Relaxed structures: C14H4Br10

Hydrostatic pressure was applied to C14H4Br10. The atoms and the lattice relaxed at each pressure.

C14H4Br10 (P-1), relaxed in HSE06+D3 (VASP):
{"group": "P-1", "cell": {"a": 8.099, "b": 8.13, "c": 9.284, "alpha": 93.99, "beta": 107.49, "gamma": 113.36}, "sites": [["Br", "2i", 0.0026, 0.3819, 0.8135], ["Br", "2i", 0.0975, 0.7649, 0.5533], ["Br", "2i", 0.1851, 0.9031, 0.9858], ["Br", "2i", 0.388, 0.1904, 0.7193], ["Br", "2i", 0.4725, 0.3297, 0.1495], ["C", "2i", 0.1595, 0.8652, 0.2811], ["C", "2i", 0.2039, 0.9287, 0.4377], ["C", "2i", 0.2398, 0.9868, 0.1953], ["C", "2i", 0.3289, 0.1126, 0.5073], ["C", "2i", 0.3635, 0.1703, 0.2674], ["C", "2i", 0.4119, 0.2386, 0.4247], ["C", "2i", 0.4501, 0.5637, 0.4982], ["H", "2i", 0.3454, 0.5144, 0.555], ["H", "2i", 0.3706, 0.5571, 0.3783]]}

C14H4Br10 (P-1), relaxed in rVV10 (our DFT code):
{"group": "P-1", "cell": {"a": 7.687, "b": 7.971, "c": 9.047, "alpha": 94.13, "beta": 107.81, "gamma": 111.92}, "sites": [["Br", "2i", 0.0127, 0.403, 0.8131], ["Br", "2i", 0.091, 0.7534, 0.5677], ["Br", "2i", 0.1731, 0.8848, 0.9726], ["Br", "2i", 0.3845, 0.1919, 0.733], ["Br", "2i", 0.4608, 0.3239, 0.1353], ["C", "2i", 0.1515, 0.8525, 0.2824], ["C", "2i", 0.1977, 0.9201, 0.4436], ["C", "2i", 0.2305, 0.9739, 0.1912], ["C", "2i", 0.3247, 0.1072, 0.5126], ["C", "2i", 0.3555, 0.1608, 0.2626], ["C", "2i", 0.4087, 0.2329, 0.425], ["C", "2i", 0.4472, 0.5667, 0.4975], ["H", "2i", 0.3386, 0.5199, 0.5574], ["H", "2i", 0.3626, 0.5592, 0.3732]]}

C14H4Br10 (P-1), relaxed in r2SCAN+D3(BJ) (our DFT code):
{"group": "P-1", "cell": {"a": 7.762, "b": 7.949, "c": 9.079, "alpha": 94.07, "beta": 107.26, "gamma": 111.99}, "sites": [["Br", "2i", 0.0072, 0.3948, 0.8102], ["Br", "2i", 0.0948, 0.7583, 0.5648], ["Br", "2i", 0.1784, 0.8914, 0.9785], ["Br", "2i", 0.3846, 0.1917, 0.727], ["Br", "2i", 0.4635, 0.3254, 0.1385], ["C", "2i", 0.1553, 0.8567, 0.2831], ["C", "2i", 0.2007, 0.9229, 0.4428], ["C", "2i", 0.2344, 0.9783, 0.1928], ["C", "2i", 0.3268, 0.109, 0.5109], ["C", "2i", 0.3586, 0.1641, 0.2636], ["C", "2i", 0.4104, 0.2348, 0.4242], ["C", "2i", 0.4479, 0.5661, 0.4993], ["H", "2i", 0.3426, 0.5182, 0.5604], ["H", "2i", 0.3643, 0.5602, 0.3777]]}

C14H4Br10 (P-1), at 1 GPa, relaxed in HSE06+D3 (VASP):
{"group": "P-1", "cell": {"a": 7.666, "b": 7.955, "c": 9.014, "alpha": 94.4, "beta": 106.88, "gamma": 112.45}, "sites": [["Br", "2i", 0.0085, 0.3971, 0.8107], ["Br", "2i", 0.0935, 0.7573, 0.5651], ["Br", "2i", 0.1762, 0.8891, 0.9772], ["Br", "2i", 0.3844, 0.1912, 0.7277], ["Br", "2i", 0.4586, 0.3244, 0.1367], ["C", "2i", 0.1529, 0.8545, 0.2825], ["C", "2i", 0.1988, 0.9215, 0.4429], ["C", "2i", 0.2316, 0.9765, 0.1915], ["C", "2i", 0.3253, 0.1085, 0.5113], ["C", "2i", 0.3557, 0.1634, 0.2623], ["C", "2i", 0.4084, 0.2343, 0.4237], ["C", "2i", 0.4481, 0.5658, 0.4998], ["H", "2i", 0.3411, 0.5182, 0.5616], ["H", "2i", 0.3624, 0.5589, 0.3778]]}

C14H4Br10 (P-1), at 1 GPa, relaxed in rVV10 (our DFT code):
{"group": "P-1", "cell": {"a": 7.42, "b": 7.884, "c": 8.939, "alpha": 94.42, "beta": 107.3, "gamma": 111.3}, "sites": [["Br", "2i", 0.0138, 0.4085, 0.8122], ["Br", "2i", 0.0893, 0.7503, 0.572], ["Br", "2i", 0.1726, 0.8805, 0.9696], ["Br", "2i", 0.3822, 0.1923, 0.735], ["Br", "2i", 0.4513, 0.3239, 0.1288], ["C", "2i", 0.1492, 0.8487, 0.2826], ["C", "2i", 0.1955, 0.9174, 0.4451], ["C", "2i", 0.2274, 0.9706, 0.1893], ["C", "2i", 0.3232, 0.1056, 0.5133], ["C", "2i", 0.3517, 0.159, 0.2598], ["C", "2i", 0.4071, 0.2316, 0.4237], ["C", "2i", 0.4457, 0.5675, 0.4995], ["H", "2i", 0.3363, 0.5211, 0.5628], ["H", "2i", 0.3563, 0.5606, 0.3751]]}

C14H4Br10 (P-1), at 1 GPa, relaxed in r2SCAN+D3(BJ) (our DFT code):
{"group": "P-1", "cell": {"a": 7.435, "b": 7.85, "c": 8.94, "alpha": 94.5, "beta": 106.6, "gamma": 111.34}, "sites": [["Br", "2i", 0.0095, 0.403, 0.809], ["Br", "2i", 0.0921, 0.7538, 0.5706], ["Br", "2i", 0.1754, 0.8845, 0.9743], ["Br", "2i", 0.3819, 0.1921, 0.7304], ["Br", "2i", 0.4517, 0.3243, 0.1306], ["C", "2i", 0.1515, 0.851, 0.2836], ["C", "2i", 0.1973, 0.9189, 0.445], ["C", "2i", 0.2295, 0.9732, 0.1905], ["C", "2i", 0.3244, 0.1067, 0.5123], ["C", "2i", 0.3532, 0.161, 0.2603], ["C", "2i", 0.408, 0.2328, 0.4229], ["C", "2i", 0.4462, 0.5672, 0.5013], ["H", "2i", 0.3394, 0.5202, 0.566], ["H", "2i", 0.3573, 0.5616, 0.3793]]}

C14H4Br10 (P-1), at 2 GPa, relaxed in HSE06+D3 (VASP):
{"group": "P-1", "cell": {"a": 7.418, "b": 7.883, "c": 8.879, "alpha": 94.58, "beta": 106.93, "gamma": 112.02}, "sites": [["Br", "2i", 0.0105, 0.4036, 0.8113], ["Br", "2i", 0.092, 0.7536, 0.5697], ["Br", "2i", 0.1756, 0.8839, 0.973], ["Br", "2i", 0.382, 0.1919, 0.7321], ["Br", "2i", 0.4514, 0.3237, 0.1316], ["C", "2i", 0.1506, 0.85, 0.2824], ["C", "2i", 0.1966, 0.9183, 0.4448], ["C", "2i", 0.229, 0.9724, 0.1895], ["C", "2i", 0.3238, 0.1069, 0.5134], ["C", "2i", 0.3528, 0.161, 0.2603], ["C", "2i", 0.4073, 0.2329, 0.4239], ["C", "2i", 0.4461, 0.5661, 0.4993], ["H", "2i", 0.3362, 0.5194, 0.5623], ["H", "2i", 0.3575, 0.5585, 0.3752]]}

C14H4Br10 (P-1), at 2 GPa, relaxed in rVV10 (our DFT code):
{"group": "P-1", "cell": {"a": 7.234, "b": 7.835, "c": 8.862, "alpha": 94.63, "beta": 107.05, "gamma": 110.99}, "sites": [["Br", "2i", 0.0138, 0.4121, 0.8124], ["Br", "2i", 0.0882, 0.7481, 0.5746], ["Br", "2i", 0.1742, 0.8782, 0.9677], ["Br", "2i", 0.3802, 0.1929, 0.7367], ["Br", "2i", 0.4445, 0.3246, 0.1252], ["C", "2i", 0.1484, 0.8462, 0.2827], ["C", "2i", 0.1945, 0.9155, 0.4461], ["C", "2i", 0.2262, 0.9686, 0.1881], ["C", "2i", 0.3224, 0.1047, 0.5141], ["C", "2i", 0.3497, 0.158, 0.2584], ["C", "2i", 0.4064, 0.231, 0.4233], ["C", "2i", 0.4443, 0.5677, 0.5], ["H", "2i", 0.3333, 0.5215, 0.5648], ["H", "2i", 0.3523, 0.5606, 0.3751]]}

C14H4Br10 (P-1), at 2 GPa, relaxed in r2SCAN+D3(BJ) (our DFT code):
{"group": "P-1", "cell": {"a": 7.236, "b": 7.79, "c": 8.848, "alpha": 94.65, "beta": 106.46, "gamma": 110.98}, "sites": [["Br", "2i", 0.0106, 0.4076, 0.8095], ["Br", "2i", 0.0906, 0.751, 0.5737], ["Br", "2i", 0.1756, 0.8813, 0.9715], ["Br", "2i", 0.3802, 0.1926, 0.7327], ["Br", "2i", 0.4451, 0.3245, 0.1264], ["C", "2i", 0.15, 0.8479, 0.2835], ["C", "2i", 0.1958, 0.9166, 0.4462], ["C", "2i", 0.2276, 0.9705, 0.1889], ["C", "2i", 0.3234, 0.1055, 0.5133], ["C", "2i", 0.3509, 0.1597, 0.2585], ["C", "2i", 0.4072, 0.2319, 0.4225], ["C", "2i", 0.4446, 0.5674, 0.5019], ["H", "2i", 0.3364, 0.5206, 0.5684], ["H", "2i", 0.3524, 0.5616, 0.3791]]}

C14H4Br10 (P-1), at 3 GPa, relaxed in HSE06+D3 (VASP):
{"group": "P-1", "cell": {"a": 7.235, "b": 7.812, "c": 8.787, "alpha": 94.67, "beta": 106.89, "gamma": 111.57}, "sites": [["Br", "2i", 0.0119, 0.4082, 0.8116], ["Br", "2i", 0.0906, 0.7507, 0.573], ["Br", "2i", 0.1751, 0.8807, 0.9702], ["Br", "2i", 0.3803, 0.1921, 0.7348], ["Br", "2i", 0.4457, 0.3236, 0.1278], ["C", "2i", 0.1488, 0.8468, 0.2824], ["C", "2i", 0.1949, 0.9159, 0.4461], ["C", "2i", 0.2269, 0.9696, 0.1881], ["C", "2i", 0.3226, 0.1055, 0.5146], ["C", "2i", 0.3506, 0.1594, 0.2587], ["C", "2i", 0.4064, 0.2317, 0.4237], ["C", "2i", 0.4447, 0.5667, 0.4995], ["H", "2i", 0.3332, 0.5205, 0.5638], ["H", "2i", 0.3537, 0.559, 0.3743]]}

C14H4Br10 (P-1), at 3 GPa, relaxed in rVV10 (our DFT code):
{"group": "P-1", "cell": {"a": 7.102, "b": 7.779, "c": 8.8, "alpha": 94.78, "beta": 106.84, "gamma": 110.63}, "sites": [["Br", "2i", 0.0154, 0.4149, 0.8125], ["Br", "2i", 0.0873, 0.7465, 0.577], ["Br", "2i", 0.1738, 0.8764, 0.9661], ["Br", "2i", 0.3803, 0.1931, 0.7384], ["Br", "2i", 0.4395, 0.325, 0.1227], ["C", "2i", 0.1466, 0.8444, 0.2828], ["C", "2i", 0.1931, 0.9141, 0.4471], ["C", "2i", 0.2244, 0.967, 0.1873], ["C", "2i", 0.3221, 0.1038, 0.515], ["C", "2i", 0.3481, 0.1572, 0.2573], ["C", "2i", 0.4062, 0.2303, 0.4231], ["C", "2i", 0.4431, 0.5679, 0.5006], ["H", "2i", 0.3315, 0.5219, 0.5669], ["H", "2i", 0.3488, 0.5607, 0.3753]]}

C14H4Br10 (P-1), at 3 GPa, relaxed in r2SCAN+D3(BJ) (our DFT code):
{"group": "P-1", "cell": {"a": 7.089, "b": 7.726, "c": 8.778, "alpha": 94.77, "beta": 106.25, "gamma": 110.57}, "sites": [["Br", "2i", 0.0122, 0.411, 0.8098], ["Br", "2i", 0.089, 0.749, 0.5761], ["Br", "2i", 0.1754, 0.8791, 0.9695], ["Br", "2i", 0.3798, 0.1927, 0.7344], ["Br", "2i", 0.4399, 0.3249, 0.1232], ["C", "2i", 0.1481, 0.8456, 0.2834], ["C", "2i", 0.1942, 0.9148, 0.447], ["C", "2i", 0.2257, 0.9687, 0.1877], ["C", "2i", 0.3229, 0.1044, 0.514], ["C", "2i", 0.3491, 0.1588, 0.257], ["C", "2i", 0.4069, 0.2311, 0.422], ["C", "2i", 0.4434, 0.5678, 0.5027], ["H", "2i", 0.3347, 0.521, 0.571], ["H", "2i", 0.3485, 0.562, 0.3796]]}
